Relaxed structures: HfZr7N8

In HfZr7N8, one N atom in 24 (site 4 of 4) was replaced by C, F or Se. All runs used one cell of 48 atoms, in which the atoms and the lattice relaxed.

HfZr7N8 (C2/m), relaxed in r2SCAN:
{"group": "C2/m", "cell": {"a": 5.607, "b": 3.235, "c": 21.255, "beta": 95.02}, "sites": [["Hf", "2d", 0, 0.5, 0.5], ["N", "4i", 0.0624, 0.5, 0.687], ["N", "4i", 0.0627, 0, 0.188], ["N", "4i", 0.1865, 0, 0.5596], ["N", "4i", 0.1875, 0.5, 0.0626], ["Zr", "2a", 0, 0, 0], ["Zr", "4i", 0.1249, 0.5, 0.8748], ["Zr", "4i", 0.1251, 0, 0.3754], ["Zr", "4i", 0.2497, 0, 0.7492]]}

HfZr7N8 (C2/m), relaxed in PBEsol:
{"group": "C2/m", "cell": {"a": 5.568, "b": 3.212, "c": 21.097, "beta": 95.02}, "sites": [["Hf", "2d", 0, 0.5, 0.5], ["N", "4i", 0.0623, 0.5, 0.6869], ["N", "4i", 0.0627, 0, 0.188], ["N", "4i", 0.1867, 0, 0.5601], ["N", "4i", 0.1875, 0.5, 0.0626], ["Zr", "2a", 0, 0, 0], ["Zr", "4i", 0.1249, 0.5, 0.8748], ["Zr", "4i", 0.1251, 0, 0.3754], ["Zr", "4i", 0.2498, 0, 0.7493]]}

HfZr7N8 (C2/m), relaxed in HSE06:
{"group": "C2/m", "cell": {"a": 5.581, "b": 3.219, "c": 21.152, "beta": 95.02}, "sites": [["Hf", "2d", 0, 0.5, 0.5], ["N", "4i", 0.0624, 0.5, 0.6872], ["N", "4i", 0.0626, 0, 0.1878], ["N", "4i", 0.1867, 0, 0.5602], ["N", "4i", 0.1875, 0.5, 0.0626], ["Zr", "2a", 0, 0, 0], ["Zr", "4i", 0.125, 0.5, 0.8749], ["Zr", "4i", 0.125, 0, 0.3751], ["Zr", "4i", 0.2498, 0, 0.7494]]}

HfZr7N8 (C2/m), relaxed in HSE12:
{"group": "C2/m", "cell": {"a": 5.576, "b": 3.216, "c": 21.131, "beta": 95.02}, "sites": [["Hf", "2d", 0, 0.5, 0.5], ["N", "4i", 0.0624, 0.5, 0.6873], ["N", "4i", 0.0626, 0, 0.1878], ["N", "4i", 0.1867, 0, 0.5602], ["N", "4i", 0.1875, 0.5, 0.0625], ["Zr", "2a", 0, 0, 0], ["Zr", "4i", 0.125, 0.5, 0.8749], ["Zr", "4i", 0.125, 0, 0.375], ["Zr", "4i", 0.2498, 0, 0.7494]]}

C substituting for N (site 4 of 4) in HfZr7N8 (C2/m), 1 in 24, relaxed in r2SCAN:
48
Lattice="-4.8601 2.8064 0.0001 4.8598 2.8058 -0.0003 -1.6191 -0.9348 -21.1918" pbc="T T T"
Zr 3.241 1.871 -21.186
N 0.001 0 -19.865
N -1.619 2.806 -19.865
N 1.62 2.808 -19.865
Zr -1.619 0.937 -18.539
Zr 1.621 0.936 -18.544
Zr 0.001 3.742 -18.54
N -3.239 1.872 -17.215
N 0.002 1.871 -17.215
N 3.24 1.87 -17.214
Zr 0.001 0.001 -15.884
Zr -1.62 2.806 -15.882
Zr 1.62 2.806 -15.882
N -1.619 0.941 -14.565
N 1.616 0.933 -14.563
N 0.005 3.739 -14.565
Zr 3.243 1.872 -13.271
Zr -3.24 1.871 -13.245
Zr 0 1.871 -13.245
N -0.002 -0.001 -11.885
N -1.619 2.808 -11.886
N 1.622 2.806 -11.886
Hf -1.62 0.909 -10.593
Hf 1.643 0.949 -10.595
Hf -0.023 3.755 -10.593
N -3.239 1.871 -9.33
N 0 1.871 -9.33
C 3.24 1.871 -9.314
Zr -0.022 -0.013 -7.955
Zr -1.62 2.832 -7.957
Zr 1.642 2.793 -7.957
N -1.621 0.931 -6.617
N 1.625 0.938 -6.618
N -0.004 3.743 -6.617
Zr -3.239 1.872 -5.306
Zr 0.001 1.871 -5.306
Zr 3.239 1.87 -5.282
N 0.005 0.003 -3.978
N -1.62 2.801 -3.975
N 1.615 2.809 -3.975
Zr 0 3.742 -2.65
Zr -1.62 0.935 -2.65
Zr 1.619 0.935 -2.648
N -3.241 1.871 -1.321
N -0.001 1.87 -1.321
N 3.241 1.871 -1.321
Zr -1.62 2.805 0.002
Zr 1.619 2.807 0.002

C substituting for N (site 4 of 4) in HfZr7N8 (C2/m), 1 in 24, relaxed in PBEsol:
48
Lattice="-4.8251 2.7864 0.0001 4.8246 2.7855 -0.0002 -1.6076 -0.9281 -21.0403" pbc="T T T"
Zr -1.608 -0.928 -21.036
N 0.001 0 -19.723
N -1.607 2.786 -19.723
N 1.608 2.787 -19.723
Zr -1.608 0.93 -18.408
Zr 1.609 0.929 -18.41
Zr 0.001 3.715 -18.408
N -3.216 1.858 -17.093
N 0.001 1.858 -17.093
N 3.216 1.857 -17.092
Zr 0.001 0 -15.773
Zr -1.608 2.786 -15.772
Zr 1.608 2.786 -15.772
N -1.608 0.933 -14.462
N 1.605 0.927 -14.46
N 0.004 3.713 -14.462
Zr -3.217 1.857 -13.151
Zr 0 1.857 -13.151
Zr 3.218 1.858 -13.17
N -0.002 -0.001 -11.808
N -1.608 2.789 -11.808
N 1.611 2.785 -11.808
Hf -1.608 0.91 -10.52
Hf 1.625 0.938 -10.522
Hf -0.017 3.724 -10.52
N -3.216 1.858 -9.254
N 0 1.858 -9.254
C 3.217 1.857 -9.239
Zr -0.014 -0.008 -7.896
Zr -1.608 2.803 -7.897
Zr 1.622 2.778 -7.897
N -1.609 0.924 -6.57
N 1.614 0.932 -6.571
N -0.005 3.717 -6.57
Zr -3.216 1.858 -5.265
Zr 0.001 1.858 -5.265
Zr 3.216 1.857 -5.249
N 0.004 0.002 -3.947
N -1.608 2.782 -3.945
N 1.605 2.788 -3.945
Zr -1.608 0.929 -2.63
Zr 1.608 0.928 -2.628
Zr 0 3.715 -2.63
N -3.217 1.858 -1.312
N -0.001 1.857 -1.312
N 3.217 1.857 -1.312
Zr -1.609 2.786 0.002
Zr 1.608 2.786 0.002

C substituting for N (site 4 of 4) in HfZr7N8 (C2/m), 1 in 24, relaxed in HSE06:
48
Lattice="-4.8376 2.7929 0.0003 4.8377 2.793 -0.0005 -1.6108 -0.93 -21.089" pbc="T T T"
Zr -1.611 -0.93 -21.082
N 0.001 0.001 -19.77
N -1.61 2.793 -19.77
N 1.614 2.795 -19.77
Zr -1.611 0.933 -18.451
Zr 1.615 0.932 -18.458
Zr 0.003 3.724 -18.451
N -3.223 1.864 -17.135
N 0.003 1.863 -17.135
N 3.226 1.862 -17.135
Zr 0.002 0.001 -15.813
Zr -1.612 2.793 -15.809
Zr 1.613 2.794 -15.81
N -1.611 0.938 -14.5
N 1.609 0.929 -14.497
N 0.007 3.722 -14.5
Zr -3.225 1.862 -13.187
Zr 0 1.862 -13.187
Zr 3.229 1.865 -13.214
N -0.001 -0.001 -11.839
N -1.611 2.795 -11.84
N 1.615 2.794 -11.84
Hf -1.612 0.905 -10.542
Hf 1.636 0.944 -10.544
Hf -0.022 3.737 -10.542
N -3.224 1.862 -9.272
N 0.001 1.863 -9.272
C 3.226 1.862 -9.259
Zr -0.023 -0.013 -7.91
Zr -1.612 2.82 -7.912
Zr 1.636 2.78 -7.912
N -1.613 0.926 -6.58
N 1.618 0.934 -6.582
N -0.004 3.726 -6.58
Zr -3.224 1.863 -5.276
Zr 0.001 1.863 -5.276
Zr 3.224 1.861 -5.248
N 0.006 0.003 -3.955
N -1.613 2.787 -3.952
N 1.608 2.796 -3.953
Zr -1.612 0.931 -2.635
Zr 1.611 0.93 -2.633
Zr 0.001 3.724 -2.636
N -3.226 1.862 -1.312
N 0 1.861 -1.313
N 3.226 1.863 -1.313
Zr -1.612 2.791 0.002
Zr 1.611 2.794 0.001

C substituting for N (site 4 of 4) in HfZr7N8 (C2/m), 1 in 24, relaxed in HSE12:
48
Lattice="-4.833 2.79 0.0003 4.8332 2.7905 -0.0006 -1.609 -0.929 -21.0686" pbc="T T T"
Zr -1.609 -0.929 -21.061
N 0.001 0.001 -19.751
N -1.608 2.79 -19.751
N 1.613 2.793 -19.751
Zr -1.61 0.933 -18.433
Zr 1.614 0.932 -18.442
Zr 0.003 3.72 -18.434
N -3.22 1.862 -17.119
N 0.003 1.861 -17.119
N 3.223 1.861 -17.119
Zr 0.002 0.001 -15.797
Zr -1.61 2.791 -15.793
Zr 1.612 2.791 -15.793
N -1.609 0.937 -14.487
N 1.607 0.928 -14.483
N 0.008 3.718 -14.487
Zr -3.222 1.86 -13.175
Zr 0 1.86 -13.176
Zr 3.227 1.863 -13.205
N 0 0 -11.828
N -1.609 2.791 -11.83
N 1.613 2.791 -11.83
Hf -1.61 0.902 -10.531
Hf 1.636 0.945 -10.533
Hf -0.023 3.735 -10.531
N -3.22 1.86 -9.263
N 0.001 1.862 -9.263
C 3.223 1.861 -9.25
Zr -0.025 -0.015 -7.902
Zr -1.61 2.82 -7.904
Zr 1.638 2.776 -7.905
N -1.612 0.925 -6.573
N 1.617 0.934 -6.575
N -0.004 3.722 -6.573
Zr -3.22 1.861 -5.271
Zr 0.002 1.861 -5.271
Zr 3.221 1.859 -5.239
N 0.006 0.004 -3.952
N -1.611 2.784 -3.949
N 1.606 2.793 -3.949
Zr -1.61 0.931 -2.633
Zr 1.609 0.929 -2.63
Zr 0.001 3.721 -2.634
N -3.223 1.86 -1.31
N 0 1.859 -1.311
N 3.223 1.861 -1.311
Zr -1.61 2.788 0.002
Zr 1.609 2.792 0.001

F substituting for N (site 4 of 4) in HfZr7N8 (C2/m), 1 in 24, relaxed in r2SCAN:
48
Lattice="-4.8716 2.8118 -0.0004 4.8723 2.813 0.0008 -1.6267 -0.9392 -21.2016" pbc="T T T"
Zr -3.249 1.874 -21.189
Zr -0.001 1.874 -21.188
Zr 3.244 1.873 -21.195
N -0.003 -0.002 -19.872
N -1.626 2.812 -19.872
N 1.623 2.81 -19.872
Zr -1.628 0.936 -18.558
Zr -0.002 3.747 -18.558
Zr 1.622 0.937 -18.549
N -3.25 1.87 -17.225
N -0.005 1.875 -17.225
N 3.248 1.875 -17.22
Zr -0.001 -0.001 -15.899
Zr -1.625 2.808 -15.896
Zr 1.62 2.814 -15.896
N -1.626 0.92 -14.597
N 1.636 0.944 -14.6
N -0.016 3.756 -14.597
Zr -3.252 1.876 -13.296
Zr -0.001 1.87 -13.295
Zr 3.248 1.875 -13.219
N -0.051 -0.029 -11.857
N 1.671 2.785 -11.858
N -1.624 2.866 -11.858
Hf 1.459 0.842 -10.689
Hf -1.625 1.125 -10.689
Hf 0.163 3.655 -10.689
F 3.245 1.873 -9.367
N -3.248 1.875 -9.344
N 0 1.875 -9.344
Zr 0.152 0.088 -7.882
Zr -1.624 2.634 -7.882
Zr 1.47 2.901 -7.881
N -1.626 0.896 -6.63
N 1.66 0.958 -6.632
N -0.036 3.769 -6.63
Zr -3.248 1.876 -5.254
Zr 0.001 1.874 -5.254
Zr 3.247 1.875 -5.335
N -0.014 -0.008 -3.954
N -1.624 2.829 -3.956
N 1.639 2.804 -3.955
Zr -1.625 0.938 -2.641
Zr 1.625 0.938 -2.639
Zr 0.001 3.749 -2.641
N -3.246 1.874 -1.315
N 0.001 1.877 -1.315
N 3.246 1.874 -1.319

F substituting for N (site 4 of 4) in HfZr7N8 (C2/m), 1 in 24, relaxed in PBEsol:
48
Lattice="-4.8363 2.7912 -0.0003 4.8372 2.7928 0.0006 -1.6143 -0.932 -21.0458" pbc="T T T"
Zr -3.225 1.86 -21.035
Zr -0.001 1.861 -21.035
Zr 3.223 1.861 -21.041
N -0.002 -0.001 -19.726
N -1.614 2.792 -19.726
N 1.612 2.791 -19.726
Zr -1.615 0.93 -18.419
Zr 1.61 0.93 -18.412
Zr -0.001 3.72 -18.419
N -3.226 1.857 -17.101
N -0.004 1.861 -17.1
N 3.225 1.862 -17.096
Zr -0.001 0 -15.786
Zr -1.613 2.788 -15.784
Zr 1.609 2.793 -15.784
N -1.614 0.915 -14.485
N 1.623 0.937 -14.488
N -0.013 3.729 -14.485
Zr -3.227 1.862 -13.198
Zr 0 1.858 -13.198
Zr 3.224 1.861 -13.128
N -0.044 -0.026 -11.786
N -1.612 2.839 -11.786
N 1.654 2.768 -11.786
Hf 1.457 0.841 -10.605
Hf -1.613 1.108 -10.605
Hf 0.154 3.633 -10.605
N -3.225 1.861 -9.26
N 0 1.861 -9.26
F 3.222 1.86 -9.3
Zr 0.14 0.081 -7.826
Zr -1.612 2.629 -7.825
Zr 1.472 2.874 -7.824
N -1.613 0.897 -6.58
N 1.642 0.948 -6.581
N -0.029 3.739 -6.58
Zr 3.224 1.861 -5.288
Zr -3.225 1.862 -5.219
Zr 0.001 1.86 -5.218
N -0.013 -0.007 -3.925
N -1.612 2.807 -3.927
N 1.626 2.785 -3.927
Zr -1.613 0.932 -2.619
Zr 1.613 0.931 -2.617
Zr 0.001 3.721 -2.618
N -3.222 1.86 -1.305
N 0.001 1.863 -1.305
N 3.223 1.861 -1.309

F substituting for N (site 4 of 4) in HfZr7N8 (C2/m), 1 in 24, relaxed in HSE06:
48
Lattice="-4.8498 2.7994 -0.0006 4.8503 2.8003 0.0011 -1.6205 -0.9356 -21.0977" pbc="T T T"
Zr -3.235 1.866 -21.083
Zr -0.001 1.865 -21.082
Zr 3.227 1.863 -21.089
N -0.004 -0.002 -19.775
N -1.62 2.799 -19.776
N 1.615 2.797 -19.776
Zr -1.623 0.932 -18.472
Zr 1.615 0.932 -18.46
Zr -0.004 3.729 -18.472
N -3.237 1.861 -17.145
N -0.006 1.866 -17.144
N 3.233 1.866 -17.137
Zr -0.002 -0.001 -15.827
Zr -1.618 2.793 -15.82
Zr 1.61 2.802 -15.819
N -1.62 0.914 -14.532
N 1.628 0.94 -14.535
N -0.018 3.74 -14.532
Zr -3.24 1.868 -13.238
Zr -0.002 1.86 -13.238
Zr 3.234 1.867 -13.164
N -0.05 -0.029 -11.812
N -1.617 2.85 -11.814
N 1.66 2.774 -11.813
Hf 1.454 0.84 -10.634
Hf -1.617 1.116 -10.633
Hf 0.159 3.641 -10.633
N -3.233 1.866 -9.286
N 0 1.866 -9.286
F 3.227 1.863 -9.307
Zr 0.156 0.09 -7.838
Zr -1.617 2.616 -7.838
Zr 1.457 2.891 -7.837
N -1.619 0.892 -6.594
N 1.653 0.954 -6.597
N -0.036 3.752 -6.593
Zr 3.231 1.866 -5.309
Zr -3.234 1.868 -5.219
Zr 0.002 1.865 -5.218
N -0.016 -0.009 -3.929
N -1.617 2.819 -3.931
N 1.634 2.79 -3.93
Zr -1.617 0.934 -2.628
Zr 1.619 0.935 -2.624
Zr 0 3.732 -2.628
N -3.231 1.866 -1.307
N 0.001 1.869 -1.307
N 3.232 1.866 -1.311

F substituting for N (site 4 of 4) in HfZr7N8 (C2/m), 1 in 24, relaxed in HSE12:
48
Lattice="-4.845 2.7968 -0.0007 4.8454 2.7975 0.0013 -1.6194 -0.935 -21.0749" pbc="T T T"
Zr -3.231 1.864 -21.058
Zr -0.001 1.864 -21.057
Zr 3.221 1.86 -21.064
N -0.005 -0.003 -19.754
N -1.619 2.797 -19.755
N 1.613 2.794 -19.755
Zr -1.622 0.931 -18.455
Zr -0.004 3.724 -18.455
Zr 1.614 0.932 -18.441
N -3.234 1.859 -17.126
N -0.007 1.864 -17.125
N 3.229 1.864 -17.117
Zr -0.002 -0.001 -15.81
Zr -1.617 2.789 -15.8
Zr 1.607 2.8 -15.799
N -1.619 0.911 -14.519
N 1.627 0.939 -14.522
N -0.02 3.737 -14.518
Zr -3.239 1.866 -13.224
Zr -0.003 1.856 -13.223
Zr 3.232 1.866 -13.15
N -0.051 -0.03 -11.796
N -1.616 2.848 -11.799
N 1.659 2.771 -11.798
Hf 1.453 0.839 -10.622
Hf -1.615 1.115 -10.62
Hf 0.159 3.638 -10.619
N -3.23 1.864 -9.278
N 0 1.865 -9.277
F 3.222 1.86 -9.293
Zr 0.158 0.091 -7.83
Zr -1.616 2.61 -7.831
Zr 1.453 2.89 -7.83
N -1.618 0.89 -6.588
N 1.652 0.954 -6.592
N -0.037 3.748 -6.587
Zr 3.228 1.863 -5.306
Zr -3.23 1.867 -5.211
Zr 0.002 1.863 -5.21
N -0.017 -0.01 -3.924
N -1.615 2.819 -3.926
N 1.634 2.786 -3.925
Zr -1.616 0.933 -2.628
Zr 1.617 0.934 -2.622
Zr 0 3.728 -2.627
N -3.228 1.865 -1.306
N 0.001 1.867 -1.305
N 3.229 1.864 -1.311

Se substituting for N (site 4 of 4) in HfZr7N8 (C2/m), 1 in 24, relaxed in r2SCAN:
48
Lattice="-4.8997 2.8268 -0.0002 4.9014 2.8298 0.0004 -1.6352 -0.9441 -21.3711" pbc="T T T"
Zr -3.267 1.885 -21.35
Zr 3.264 1.885 -21.353
Zr 0.001 1.884 -21.35
N -0.001 0 -20.031
N -1.635 2.829 -20.031
N 1.634 2.826 -20.031
Zr -1.635 0.943 -18.715
Zr 1.632 0.942 -18.703
Zr 0.001 3.769 -18.715
N -3.268 1.882 -17.395
N -0.002 1.885 -17.395
N 3.268 1.887 -17.395
Zr 0.001 0 -16.079
Zr -1.632 2.826 -16.078
Zr 1.633 2.83 -16.078
N -1.634 0.934 -14.774
N 1.641 0.947 -14.777
N -0.006 3.774 -14.774
Zr -3.269 1.888 -13.467
Zr 0.002 1.882 -13.467
Zr 3.267 1.886 -13.399
N -0.059 -0.034 -12.085
N 1.693 2.796 -12.084
N -1.632 2.895 -12.084
Hf 1.453 0.839 -10.872
Hf -1.629 1.151 -10.872
Hf 0.184 3.67 -10.872
N -3.266 1.883 -9.452
N -0.001 1.886 -9.452
Se 3.267 1.886 -9.362
Zr 0.199 0.115 -7.857
Zr -1.638 2.596 -7.859
Zr 1.431 2.941 -7.858
N -1.636 0.876 -6.556
N 1.69 0.976 -6.554
N -0.058 3.802 -6.556
Zr 3.266 1.886 -5.318
Zr -3.268 1.885 -5.219
Zr 0.001 1.884 -5.219
N -0.006 -0.003 -3.927
N -1.633 2.834 -3.927
N 1.639 2.825 -3.927
Zr -1.634 0.937 -2.606
Zr 1.637 0.945 -2.606
Zr -0.003 3.773 -2.606
N -3.266 1.885 -1.292
N 0.001 1.886 -1.291
N 3.266 1.886 -1.287

Se substituting for N (site 4 of 4) in HfZr7N8 (C2/m), 1 in 24, relaxed in PBEsol:
48
Lattice="-4.8638 2.8058 0 4.8659 2.8093 -0.0001 -1.6218 -0.9363 -21.2034" pbc="T T T"
Zr -3.242 1.872 -21.183
Zr 0.002 1.871 -21.183
Zr 3.243 1.873 -21.187
N 0.001 0 -19.874
N -1.622 2.809 -19.874
N 1.624 2.806 -19.874
Zr -1.621 0.936 -18.569
Zr 1.622 0.936 -18.56
Zr 0.002 3.743 -18.569
N -3.243 1.87 -17.26
N 0 1.872 -17.26
N 3.245 1.874 -17.261
Zr 0 0 -15.953
Zr -1.619 2.807 -15.953
Zr 1.624 2.809 -15.953
N -1.621 0.931 -14.654
N 1.627 0.939 -14.657
N -0.002 3.746 -14.654
Zr -3.244 1.873 -13.363
Zr 0.002 1.869 -13.363
Zr 3.245 1.873 -13.299
N -0.053 -0.031 -11.999
N 1.678 2.777 -11.997
N -1.62 2.87 -11.997
Hf 1.448 0.836 -10.775
Hf -1.617 1.137 -10.775
Hf 0.178 3.646 -10.775
N -3.242 1.869 -9.351
N 0 1.873 -9.351
Se 3.244 1.873 -9.291
Zr 0.185 0.107 -7.801
Zr -1.625 2.592 -7.802
Zr 1.435 2.912 -7.802
N -1.623 0.874 -6.511
N 1.674 0.967 -6.509
N -0.052 3.773 -6.511
Zr 3.243 1.872 -5.266
Zr -3.243 1.872 -5.184
Zr 0.001 1.871 -5.184
N -0.004 -0.002 -3.896
N -1.621 2.811 -3.897
N 1.626 2.806 -3.897
Zr -1.622 0.932 -2.588
Zr 1.625 0.938 -2.588
Zr -0.002 3.745 -2.588
N -3.242 1.871 -1.284
N 0.001 1.872 -1.284
N 3.243 1.872 -1.28

Se substituting for N (site 4 of 4) in HfZr7N8 (C2/m), 1 in 24, relaxed in HSE06:
48
Lattice="-4.8761 2.8126 -0.0003 4.8784 2.8165 0.0006 -1.6282 -0.94 -21.2672" pbc="T T T"
Zr -3.252 1.877 -21.247
Zr 0.002 1.875 -21.247
Zr 3.246 1.874 -21.25
N -0.001 -0.001 -19.934
N -1.628 2.815 -19.936
N 1.626 2.811 -19.935
Zr -1.629 0.939 -18.627
Zr 1.624 0.938 -18.611
Zr 0.001 3.749 -18.627
N -3.252 1.872 -17.313
N -0.002 1.876 -17.313
N 3.252 1.878 -17.312
Zr 0.001 0.001 -16.005
Zr -1.624 2.81 -16.001
Zr 1.624 2.817 -16.001
N -1.626 0.928 -14.706
N 1.633 0.943 -14.709
N -0.007 3.757 -14.706
Zr -3.255 1.879 -13.406
Zr 0.002 1.871 -13.406
Zr 3.253 1.878 -13.34
N -0.057 -0.033 -12.036
N 1.683 2.785 -12.035
N -1.623 2.878 -12.035
Hf 1.451 0.838 -10.816
Hf -1.619 1.14 -10.813
Hf 0.18 3.657 -10.813
N -3.25 1.872 -9.391
N -0.001 1.878 -9.391
Se 3.251 1.877 -9.305
Zr 0.197 0.114 -7.816
Zr -1.632 2.582 -7.819
Zr 1.422 2.925 -7.819
N -1.629 0.875 -6.522
N 1.679 0.969 -6.521
N -0.055 3.78 -6.522
Zr 3.249 1.876 -5.295
Zr -3.252 1.876 -5.187
Zr 0.001 1.874 -5.187
N -0.007 -0.004 -3.908
N -1.626 2.821 -3.907
N 1.633 2.81 -3.907
Zr -1.626 0.931 -2.594
Zr 1.631 0.941 -2.592
Zr -0.004 3.756 -2.594
N -3.251 1.875 -1.284
N 0.001 1.876 -1.284
N 3.25 1.877 -1.28

Se substituting for N (site 4 of 4) in HfZr7N8 (C2/m), 1 in 24, relaxed in HSE12:
48
Lattice="-4.8711 2.8096 -0.0004 4.8734 2.8137 0.0008 -1.6269 -0.9393 -21.2486" pbc="T T T"
Zr -3.248 1.876 -21.229
Zr 0.003 1.872 -21.228
Zr 3.241 1.871 -21.23
N -0.001 -0.001 -19.917
N -1.627 2.813 -19.919
N 1.624 2.808 -19.918
Zr -1.628 0.939 -18.612
Zr 1.622 0.936 -18.592
Zr 0.002 3.743 -18.611
N -3.249 1.87 -17.298
N -0.003 1.874 -17.297
N 3.249 1.876 -17.296
Zr 0.002 0.001 -15.993
Zr -1.623 2.805 -15.986
Zr 1.62 2.815 -15.986
N -1.625 0.925 -14.695
N 1.633 0.943 -14.698
N -0.009 3.753 -14.694
Zr -3.253 1.877 -13.392
Zr 0.002 1.868 -13.392
Zr 3.251 1.877 -13.33
N -0.059 -0.034 -12.024
N 1.683 2.782 -12.024
N -1.62 2.876 -12.024
Hf 1.45 0.837 -10.809
Hf -1.616 1.139 -10.806
Hf 0.181 3.654 -10.805
N -3.247 1.87 -9.386
N -0.002 1.877 -9.386
Se 3.247 1.875 -9.295
Zr 0.198 0.115 -7.808
Zr -1.631 2.575 -7.812
Zr 1.417 2.923 -7.811
N -1.629 0.874 -6.515
N 1.678 0.969 -6.514
N -0.055 3.776 -6.514
Zr 3.245 1.874 -5.293
Zr -3.249 1.874 -5.181
Zr 0.001 1.872 -5.18
N -0.007 -0.004 -3.906
N -1.625 2.82 -3.904
N 1.632 2.806 -3.904
Zr -1.624 0.929 -2.591
Zr 1.63 0.941 -2.589
Zr -0.005 3.752 -2.591
N -3.248 1.874 -1.282
N 0.001 1.874 -1.282
N 3.247 1.875 -1.278
